Relaxed structures: Ga5BAs6

In Ga5BAs6, one As atom in 24 (site 5 of 6) was replaced by Si, S or Sb. All runs used one cell of 48 atoms, in which the atoms and the lattice relaxed.

Ga5BAs6 (P1), relaxed in r2SCAN:
48
Lattice="2.277 7.8076 -6.3896 -2.2751 7.8076 6.3903 10.1707 1.9531 -0.0253" pbc="T T T"
As 4.723 7.809 -5.717
Ga 7.868 5.856 -3.279
Ga 7.868 9.76 -3.279
Ga 4.527 7.808 -3.189
Ga 4.528 11.712 -3.189
Ga 1.18 5.856 -3.132
Ga 1.18 9.76 -3.132
As 10.14 5.857 -2.457
As 10.14 9.761 -2.457
As 10.141 13.665 -2.457
As 6.795 7.808 -2.4
As 6.795 11.712 -2.4
As 3.414 5.856 -2.177
As 3.414 9.76 -2.177
B 3.436 1.952 -0.036
Ga 0.064 3.904 -0.017
Ga 6.718 3.904 0.003
B 3.436 5.856 -0.036
Ga 0.065 7.807 -0.017
Ga 6.719 7.808 0.003
B 3.436 9.76 -0.036
Ga 0.065 11.711 -0.017
Ga 6.719 11.712 0.003
B 3.437 13.664 -0.036
Ga 6.72 15.615 0.003
As 5.419 1.953 0.687
As 2.447 3.905 0.672
As 5.419 5.856 0.687
As 2.447 7.809 0.673
As 5.42 9.76 0.687
As 2.447 11.713 0.673
As 5.42 13.664 0.688
As 9.059 3.905 0.811
As 9.06 7.808 0.811
As 9.06 11.712 0.811
As 9.061 15.616 0.811
Ga 5.592 5.856 3.111
Ga 5.592 9.76 3.111
Ga 2.251 7.808 3.201
Ga 2.251 11.712 3.201
Ga -1.096 5.856 3.258
Ga -1.096 9.76 3.258
As 7.864 9.761 3.933
As 4.519 7.808 3.99
As 4.519 11.712 3.99
As 1.138 5.856 4.213
As 1.138 9.76 4.213
Ga -2.211 7.807 6.373

Ga5BAs6 (P1), relaxed in PBEsol:
48
Lattice="2.2703 7.7879 -6.3745 -2.2677 7.7879 6.3754 10.1491 1.9487 -0.0217" pbc="T T T"
As 4.723 7.79 -5.711
Ga 7.848 5.842 -3.275
Ga 7.848 9.736 -3.275
Ga 4.513 7.789 -3.184
Ga 4.514 11.683 -3.183
Ga 1.182 5.841 -3.121
Ga 1.182 9.735 -3.121
As 10.114 5.843 -2.452
As 10.114 9.737 -2.452
As 10.115 13.631 -2.451
As 6.779 7.789 -2.39
As 6.779 11.683 -2.389
As 3.408 5.842 -2.159
As 3.408 9.736 -2.159
B 3.422 1.948 -0.032
Ga 0.07 3.894 -0.019
Ga 6.706 3.894 0.012
B 3.422 5.842 -0.032
Ga 0.071 7.788 -0.019
Ga 6.706 7.788 0.012
B 3.423 9.736 -0.032
Ga 0.071 11.682 -0.018
Ga 6.707 11.682 0.012
B 3.424 13.63 -0.031
Ga 6.708 15.576 0.012
As 5.396 1.948 0.681
As 2.453 3.896 0.664
As 5.397 5.842 0.681
As 2.454 7.79 0.664
As 5.397 9.736 0.681
As 2.455 11.684 0.664
As 5.398 13.63 0.682
As 9.043 3.895 0.814
As 9.044 7.789 0.815
As 9.045 11.683 0.815
As 9.045 15.577 0.815
Ga 5.579 5.842 3.1
Ga 5.579 9.736 3.1
Ga 2.244 7.789 3.191
Ga 2.245 11.683 3.192
Ga -1.087 5.841 3.254
Ga -1.087 9.735 3.254
As 7.845 9.737 3.923
As 4.51 7.789 3.985
As 4.51 11.683 3.986
As 1.139 5.842 4.216
As 1.139 9.736 4.216
Ga -2.198 7.788 6.356

Ga5BAs6 (started in P1), relaxed in HSE06:
{"group": "Cm", "cell": {"a": 20.328, "b": 3.907, "c": 6.8, "beta": 109.24}, "sites": [["As", "2a", 0.13, 0.5, 0.5988], ["As", "2a", 0.1324, 0, 0.1595], ["As", "2a", 0.2783, 0.5, 0.4471], ["As", "2a", 0.2923, 0, 0.9575], ["As", "2a", 0.4557, 0.5, 0.2926], ["As", "2a", 0.46, 0, 0.7892], ["B", "2a", 0.1683, 0.5, 0.3409], ["Ga", "2a", 0.0029, 0, 0.0087], ["Ga", "2a", 0.0033, 0.5, 0.4963], ["Ga", "2a", 0.1668, 0, 0.8318], ["Ga", "2a", 0.3295, 0.5, 0.1699], ["Ga", "2a", 0.3305, 0, 0.6577]]}

Si substituting for As (site 5 of 6) in Ga5BAs6 (P1), 1 in 24, relaxed in r2SCAN:
48
Lattice="2.2699 7.7744 -6.3901 -2.2762 7.776 6.3897 10.1697 1.9396 -0.0206" pbc="T T T"
As 4.72 7.76 -5.718
As 7.68 9.711 -5.695
Ga 7.862 5.815 -3.276
Ga 7.863 9.714 -3.272
Ga 4.509 7.769 -3.199
Ga 4.511 11.661 -3.2
Ga 1.185 5.834 -3.138
Ga 1.174 9.731 -3.125
As 10.135 5.825 -2.451
As 6.778 7.767 -2.395
As 10.134 9.716 -2.446
As 6.777 11.66 -2.39
As 10.113 13.602 -2.431
As 3.419 5.81 -2.177
As 3.41 9.717 -2.172
B 3.424 1.932 -0.036
Ga 0.063 3.885 -0.016
Ga 6.719 3.885 0.011
B 3.421 5.84 -0.038
Ga 0.065 7.784 -0.007
Ga 6.72 7.779 0.009
B 3.407 9.79 -0.02
Ga 0.159 11.666 0.014
Ga 6.727 11.661 0.019
B 3.404 13.54 -0.022
Ga 0.06 15.541 -0.005
Ga 6.722 15.542 0.013
Si 2.486 11.662 0.64
As 2.444 3.887 0.67
As 5.406 5.833 0.69
As 2.448 7.788 0.669
As 5.408 9.719 0.691
As 5.405 13.601 0.691
As 9.053 3.88 0.821
As 9.055 7.771 0.817
As 9.06 11.678 0.81
As 9.053 15.525 0.81
Ga 5.586 5.833 3.111
Ga 5.589 9.731 3.114
Ga 2.24 11.664 3.086
Ga 2.235 7.782 3.187
Ga -1.099 5.82 3.26
Ga -1.088 9.716 3.252
As 7.861 9.712 3.947
As 4.504 7.777 3.998
As 4.485 11.659 4.005
As 1.14 5.831 4.217
As 1.147 9.737 4.215

Si substituting for As (site 5 of 6) in Ga5BAs6 (P1), 1 in 24, relaxed in PBEsol:
48
Lattice="2.2679 7.7446 -6.3757 -2.2709 7.7461 6.3764 10.1555 1.9343 -0.0199" pbc="T T T"
As 4.727 7.732 -5.716
Ga 7.848 5.792 -3.274
Ga 7.85 9.678 -3.27
Ga 4.501 7.738 -3.198
Ga 4.503 11.616 -3.196
Ga 1.19 5.812 -3.127
Ga 1.178 9.696 -3.111
As 10.116 5.805 -2.449
As 6.766 7.737 -2.385
As 10.115 9.681 -2.442
As 6.766 11.617 -2.379
As 10.093 13.552 -2.422
As 3.417 5.785 -2.163
As 3.409 9.679 -2.157
B 3.415 1.927 -0.034
Ga 0.07 3.869 -0.019
Ga 6.714 3.871 0.019
B 3.412 5.818 -0.037
Ga 0.071 7.756 -0.007
Ga 6.717 7.751 0.017
B 3.403 9.739 -0.02
Ga 0.174 11.62 0.017
Ga 6.721 11.617 0.027
B 3.401 13.5 -0.022
Ga 0.07 15.48 -0.005
Ga 6.72 15.484 0.022
Si 2.503 11.618 0.626
As 5.392 1.93 0.689
As 2.453 3.873 0.661
As 5.389 5.812 0.684
As 2.458 7.76 0.658
As 5.391 9.682 0.686
As 5.389 13.552 0.685
As 9.045 3.867 0.826
As 9.048 7.743 0.821
As 9.052 11.638 0.813
As 9.048 15.464 0.813
Ga 5.576 5.813 3.099
Ga 5.579 9.696 3.103
Ga 2.233 11.619 3.069
Ga 2.23 7.754 3.175
Ga -1.092 5.795 3.261
Ga -1.079 9.677 3.25
As 7.845 9.677 3.937
As 4.495 7.75 3.994
As 4.471 11.616 4.002
As 1.14 5.812 4.218
As 1.149 9.704 4.216

Si substituting for As (site 5 of 6) in Ga5BAs6 (P1), 1 in 24, relaxed in HSE06:
48
Lattice="2.2886 7.7737 -6.4086 -2.281 7.77 6.4067 10.2148 1.9479 -0.0242" pbc="T T T"
As 4.759 7.763 -5.744
Ga 7.904 5.817 -3.292
Ga 7.906 9.717 -3.288
Ga 4.539 7.768 -3.215
Ga 4.542 11.659 -3.212
Ga 1.203 5.833 -3.147
Ga 1.193 9.729 -3.132
As 10.182 5.835 -2.463
As 10.182 9.723 -2.457
As 6.811 7.771 -2.402
As 6.811 11.663 -2.397
As 10.162 13.608 -2.445
As 3.439 5.812 -2.175
As 3.433 9.716 -2.169
B 3.439 1.934 -0.036
Ga 0.073 3.883 -0.019
Ga 6.751 3.888 0.01
B 3.438 5.839 -0.041
Ga 0.077 7.782 -0.008
Ga 6.756 7.781 0.009
B 3.432 9.771 -0.022
Ga 0.177 11.658 0.01
Ga 6.763 11.659 0.018
B 3.436 13.541 -0.023
Ga 0.082 15.533 -0.01
Ga 6.766 15.54 0.011
Si 2.514 11.659 0.631
As 5.424 1.942 0.692
As 2.466 3.887 0.666
As 5.422 5.836 0.686
As 2.473 7.786 0.663
As 5.426 9.72 0.688
As 5.43 13.604 0.686
As 9.095 3.889 0.823
As 9.099 7.778 0.819
As 9.104 11.685 0.81
As 9.105 15.53 0.808
Ga 5.613 5.834 3.113
Ga 5.622 9.728 3.117
Ga 2.263 11.657 3.09
Ga 2.253 7.778 3.193
Ga -1.094 5.814 3.274
Ga -1.078 9.709 3.263
As 4.524 7.781 4.007
As 7.898 9.718 3.951
As 4.509 11.66 4.015
As 1.147 5.832 4.238
As 1.158 9.737 4.236

S substituting for As (site 5 of 6) in Ga5BAs6 (P1), 1 in 24, relaxed in r2SCAN:
48
Lattice="2.3142 7.9399 -6.4108 -2.2287 7.8753 6.3622 10.1351 2.0327 -0.0404" pbc="T T T"
As 4.813 8.15 -5.758
Ga 7.843 6.021 -3.3
Ga 7.883 9.948 -3.32
Ga 4.553 7.961 -3.209
Ga 1.222 9.88 -3.181
Ga 4.548 11.912 -3.181
Ga 1.215 5.937 -3.146
As 10.123 6.005 -2.489
As 10.152 9.945 -2.507
As 10.215 13.896 -2.477
As 6.812 7.986 -2.41
As 6.832 11.922 -2.443
As 3.46 5.942 -2.24
As 3.427 9.905 -2.178
B 3.725 14.499 -0.239
B 3.456 5.929 -0.074
Ga 6.635 11.887 -0.053
B 3.445 2.083 -0.035
Ga 0.098 3.947 -0.025
Ga 6.715 4.004 -0.049
Ga 0.074 7.86 -0.045
Ga 6.708 7.945 -0.005
B 3.352 9.732 -0.021
Ga 0.11 11.701 -0.021
Ga 6.881 15.881 -0.038
As 2.474 7.815 0.597
As 5.481 13.963 0.629
As 5.449 2.029 0.662
As 2.479 4.01 0.667
As 5.44 5.958 0.672
As 5.371 9.892 0.655
S 2.362 11.319 0.722
As 9.055 3.996 0.766
As 9.051 7.93 0.797
As 8.985 11.838 0.77
As 9.255 15.831 0.758
Ga 5.608 5.96 3.112
Ga 2.271 7.911 3.127
Ga 5.595 9.893 3.073
Ga -1.065 9.862 3.232
Ga 2.26 11.76 3.16
Ga -1.071 5.934 3.268
As 7.863 9.928 3.893
As 4.546 11.89 3.888
As 4.531 7.928 3.965
As 1.165 6.002 4.225
As 1.168 9.854 4.197
Ga -2.112 7.883 6.339

S substituting for As (site 5 of 6) in Ga5BAs6 (P1), 1 in 24, relaxed in PBEsol:
48
Lattice="2.3091 7.9223 -6.3984 -2.2235 7.8609 6.3537 10.1137 2.0288 -0.0393" pbc="T T T"
As 4.812 8.154 -5.75
Ga 7.822 6.014 -3.295
Ga 7.863 9.928 -3.318
Ga 4.535 7.945 -3.202
Ga 1.224 9.86 -3.17
Ga 4.534 11.882 -3.174
Ga 1.218 5.926 -3.132
As 10.099 5.994 -2.485
As 10.127 9.926 -2.503
As 10.193 13.87 -2.471
As 6.794 7.973 -2.4
As 6.819 11.899 -2.435
As 3.456 5.927 -2.222
As 3.419 9.882 -2.156
B 3.728 14.494 -0.242
B 3.448 5.908 -0.071
B 3.438 2.092 -0.033
Ga 0.104 3.935 -0.027
Ga 6.703 3.999 -0.047
Ga 0.075 7.839 -0.045
Ga 6.694 7.928 0.004
B 3.337 9.705 -0.013
Ga 0.115 11.666 -0.018
Ga 6.615 11.86 -0.047
Ga 6.877 15.856 -0.027
As 2.476 7.787 0.59
As 5.467 13.938 0.627
As 5.431 2.028 0.655
As 2.487 4.001 0.659
As 5.419 5.945 0.67
As 5.345 9.869 0.652
S 2.37 11.282 0.712
As 9.039 3.986 0.768
As 9.034 7.908 0.8
As 8.962 11.806 0.775
As 9.246 15.796 0.766
Ga 5.596 5.951 3.106
Ga 2.26 7.897 3.12
Ga 5.577 9.874 3.065
Ga 2.249 11.734 3.146
Ga -1.058 9.845 3.233
Ga -1.067 5.927 3.266
As 7.841 9.913 3.887
As 4.535 11.87 3.883
As 4.518 7.912 3.966
As 1.163 5.987 4.229
As 1.167 9.834 4.205
Ga -2.102 7.868 6.328

S substituting for As (site 5 of 6) in Ga5BAs6 (P1), 1 in 24, relaxed in HSE06:
48
Lattice="2.3218 7.9601 -6.4188 -2.2265 7.8816 6.3566 10.1627 2.0423 -0.0371" pbc="T T T"
As 4.841 8.192 -5.771
Ga 7.863 6.039 -3.314
Ga 7.908 9.972 -3.331
Ga 1.226 5.946 -3.154
Ga 4.572 7.983 -3.218
Ga 1.233 9.897 -3.191
Ga 4.568 11.947 -3.181
As 10.15 6.023 -2.496
As 10.184 9.967 -2.516
As 10.248 13.926 -2.489
As 6.835 8.007 -2.417
As 6.858 11.948 -2.449
As 3.474 5.949 -2.241
As 3.442 9.927 -2.177
B 3.769 14.579 -0.266
B 3.465 5.935 -0.075
Ga 0.078 7.869 -0.054
Ga 6.643 11.915 -0.056
B 3.451 2.108 -0.02
Ga 0.097 3.957 -0.034
Ga 6.732 4.015 -0.047
Ga 6.72 7.964 -0.01
B 3.357 9.738 -0.022
Ga 0.113 11.707 -0.033
Ga 6.915 15.912 -0.041
As 2.49 7.818 0.587
As 5.375 9.911 0.644
As 5.502 14.005 0.61
As 5.458 2.039 0.657
As 2.488 4.031 0.662
As 5.448 5.97 0.665
S 2.355 11.29 0.731
As 9.311 15.863 0.746
As 9.082 4.007 0.762
As 9.072 7.949 0.793
As 9.005 11.855 0.764
Ga 5.625 5.971 3.109
Ga 2.288 7.917 3.125
Ga 5.617 9.905 3.065
Ga -1.059 9.871 3.227
Ga 2.28 11.758 3.169
Ga -1.063 5.936 3.266
As 7.892 9.943 3.887
As 4.572 11.911 3.879
As 4.551 7.943 3.966
As 1.178 6.021 4.227
As 1.176 9.86 4.208
Ga -2.094 7.892 6.333

Sb substituting for As (site 5 of 6) in Ga5BAs6 (P1), 1 in 24, relaxed in r2SCAN:
48
Lattice="2.2863 7.8279 -6.4111 -2.2844 7.8275 6.4113 10.2031 1.9582 -0.0287" pbc="T T T"
As 4.756 7.856 -5.747
Ga 7.895 5.872 -3.298
Ga 7.894 9.784 -3.291
Ga 4.556 7.811 -3.217
Ga 4.546 11.741 -3.195
Ga 1.182 5.867 -3.14
Ga 1.19 9.78 -3.134
As 10.171 5.871 -2.465
As 10.172 9.784 -2.468
As 10.157 13.7 -2.498
As 6.823 7.824 -2.41
As 6.82 11.744 -2.413
As 3.414 5.882 -2.16
As 3.444 9.755 -2.208
B 3.484 9.671 -0.07
Ga 10.128 13.697 -0.086
B 3.49 13.807 -0.072
B 3.437 1.961 -0.019
Ga 0.073 3.91 -0.014
Ga 6.755 3.915 0.016
B 3.437 5.875 -0.026
Ga 0.064 7.826 -0.021
Ga 6.767 7.812 0
Ga 6.71 11.729 -0.007
Ga 6.745 15.685 0.001
As 5.431 1.968 0.692
As 2.454 3.915 0.681
As 5.435 5.871 0.678
As 2.462 7.805 0.664
As 5.454 9.748 0.68
Sb 2.437 11.74 0.679
As 5.462 13.728 0.678
As 9.101 3.914 0.823
As 9.105 7.822 0.815
As 9.046 11.72 0.81
As 9.07 15.684 0.813
Ga 5.598 5.875 3.099
Ga 5.609 9.783 3.115
Ga 2.27 7.846 3.194
Ga -1.098 5.875 3.272
Ga -1.101 9.789 3.27
Ga 2.25 11.742 3.335
As 7.889 9.789 3.942
As 4.535 7.832 4.001
As 4.552 11.742 4.024
As 1.157 5.9 4.201
As 1.132 9.775 4.254
Ga -2.209 7.834 6.39

Sb substituting for As (site 5 of 6) in Ga5BAs6 (P1), 1 in 24, relaxed in PBEsol:
48
Lattice="2.2806 7.807 -6.3959 -2.2777 7.8066 6.3964 10.1816 1.9536 -0.0265" pbc="T T T"
As 4.755 7.838 -5.739
Ga 7.874 5.856 -3.296
Ga 7.873 9.759 -3.289
Ga 4.544 7.79 -3.212
Ga 4.534 11.71 -3.188
Ga 1.183 5.85 -3.128
Ga 1.193 9.753 -3.121
As 10.145 5.855 -2.461
As 10.147 9.758 -2.464
As 10.133 13.664 -2.495
As 6.808 7.804 -2.4
As 6.806 11.714 -2.403
As 3.439 9.729 -2.191
As 3.407 5.868 -2.144
B 3.473 9.64 -0.067
Ga 10.11 13.66 -0.086
B 3.479 13.776 -0.069
B 3.424 1.958 -0.015
Ga 0.078 3.898 -0.016
Ga 6.743 3.905 0.024
B 3.423 5.857 -0.022
Ga 0.068 7.805 -0.023
Ga 6.756 7.791 0.008
Ga 6.695 11.698 0.001
Ga 6.734 15.644 0.009
As 5.408 1.964 0.684
As 2.46 3.905 0.672
As 5.412 5.855 0.67
As 2.466 7.781 0.655
As 5.431 9.721 0.674
Sb 2.443 11.71 0.67
As 5.44 13.693 0.672
As 9.085 3.904 0.827
As 9.09 7.8 0.819
As 9.029 11.688 0.813
As 9.057 15.644 0.817
Ga 5.584 5.859 3.085
Ga 5.595 9.758 3.103
Ga 2.265 7.825 3.184
Ga -1.089 5.86 3.271
Ga -1.092 9.763 3.266
Ga 2.243 11.711 3.325
As 7.869 9.764 3.93
As 4.528 7.811 3.997
As 4.542 11.711 4.018
As 1.158 5.886 4.203
As 1.132 9.748 4.256
Ga -2.197 7.814 6.372

Sb substituting for As (site 5 of 6) in Ga5BAs6 (P1), 1 in 24, relaxed in HSE06:
48
Lattice="2.292 7.8363 -6.4248 -2.2919 7.8361 6.4245 10.2282 1.959 -0.0303" pbc="T T T"
As 4.774 7.863 -5.763
Ga 7.912 5.878 -3.308
Ga 7.91 9.795 -3.302
Ga 4.569 7.821 -3.225
Ga 4.557 11.753 -3.204
Ga 1.187 5.873 -3.144
Ga 1.195 9.79 -3.139
As 10.195 5.876 -2.473
As 10.196 9.794 -2.476
As 10.181 13.713 -2.506
As 6.841 7.832 -2.414
As 6.835 11.756 -2.417
As 3.426 5.889 -2.161
As 3.453 9.766 -2.205
B 3.488 9.683 -0.07
Ga 10.155 13.711 -0.089
B 3.492 13.82 -0.071
B 3.442 1.962 -0.02
Ga 0.075 3.914 -0.015
Ga 6.768 3.919 0.017
B 3.442 5.88 -0.028
Ga 0.065 7.835 -0.022
Ga 6.78 7.82 0.001
Ga 6.722 11.742 -0.006
Ga 6.757 15.701 0.001
As 5.436 1.97 0.69
As 2.467 3.918 0.675
As 5.439 5.876 0.676
As 2.474 7.812 0.66
As 5.458 9.758 0.678
Sb 2.45 11.752 0.673
As 5.465 13.742 0.676
As 9.123 3.918 0.824
As 9.127 7.83 0.816
As 9.067 11.732 0.811
As 9.091 15.701 0.814
Ga 5.609 5.88 3.102
Ga 5.619 9.793 3.118
Ga 2.276 7.852 3.2
Ga -1.099 5.882 3.282
Ga -1.102 9.8 3.278
Ga 2.254 11.754 3.337
As 7.906 9.798 3.947
As 4.546 7.839 4.011
As 4.561 11.754 4.032
As 1.16 5.905 4.217
As 1.136 9.784 4.267
Ga -2.215 7.843 6.402
